Crystal record: Hf2TeSe5 (Pm)

This crystal was modelled from HfSe3 (P21/m) by replacing 16.7% of the Se by Te in an ordered pattern.

We optimised the atoms and lattice with plane-wave r2SCAN+D3(BJ) in our DFT code, keeping the symmetry. For comparison we relaxed it with rVV10 (our DFT code), the hybrid HSE06+D3(BJ) (our DFT code) and BEEF-vdW (VASP).

Computing times, on virtual CPUs of a shared Intel Xeon server
Method | k-points | One run
r2SCAN+D3(BJ) (our DFT code) | 7×11×4 | 6.5 min on 2 CPUs
rVV10 (our DFT code) | 7×11×4 | 7.2 min on 1 CPU
BEEF-vdW (VASP) | 7×11×4 | not given
HSE06+D3(BJ) (our DFT code) | 6×9×3 | 4.6 min on 8 CPUs
One run is the wall time to compute the 8-atom cell from scratch, at fixed geometry with those k-points, plus any analysis of its bands, orbitals and charges, which differs between methods.

HSE06+D3(BJ) (our DFT code): In tests on layered crystals, this functional made a layer's own lattice about 1% too small, and put the layers about 3% too close. HSE06+D3(BJ) tends to make a metal's bands too wide and its moments too large, so a GGA is often nearer to measurement. BEEF-vdW is a GGA with nonlocal correlation for dispersion forces, fitted with surface chemistry in mind. The density of states is a broadened average over interpolated bands, and can be 20% or more from the value at the Fermi level itself.

The crystal is monoclinic (Pm). Its primitive cell in POSCAR format:
Hf2TeSe5
1.0
5.4068 0 0.0126
0 3.7702 0
-1.223 0 9.7101
Te Se Hf
1 5 2
Direct
0.061 0.75 0.8465
0.9607 0.25 0.1842
0.58 0.75 0.8004
0.3947 0.25 0.1785
0.7411 0.75 0.4479
0.2606 0.25 0.5465
0.2177 0.75 0.3467
0.7843 0.25 0.6492

Property | Method and value
Formation energy (eV/atom) | r2SCAN+D3(BJ) gives −1.111, rVV10 gives −0.893, HSE06+D3(BJ) gives −1.138, BEEF-vdW gives −0.927
Volume per atom (Å³) | r2SCAN+D3(BJ) gives 24.75, rVV10 gives 25.60, HSE06+D3(BJ) gives 23.38, BEEF-vdW gives 26.53
Bulk modulus (GPa) | rVV10 gives 33
Density of states within 0.4 eV of E_F (states/eV per atom) | r2SCAN+D3(BJ) gives 0.09, rVV10 gives 0.18, BEEF-vdW gives 0.12
Shear modulus (GPa) | rVV10 gives 17

It has no band gap in r2SCAN+D3(BJ), and the states at the Fermi level are mainly Te p and Se p.

At 0 K, r2SCAN+D3(BJ) finds no imaginary vibration at the zone centre. Its r2SCAN+D3(BJ) energy of mixing from HfSe3 and HfTe3 in the P21/m structure is −8 meV/atom.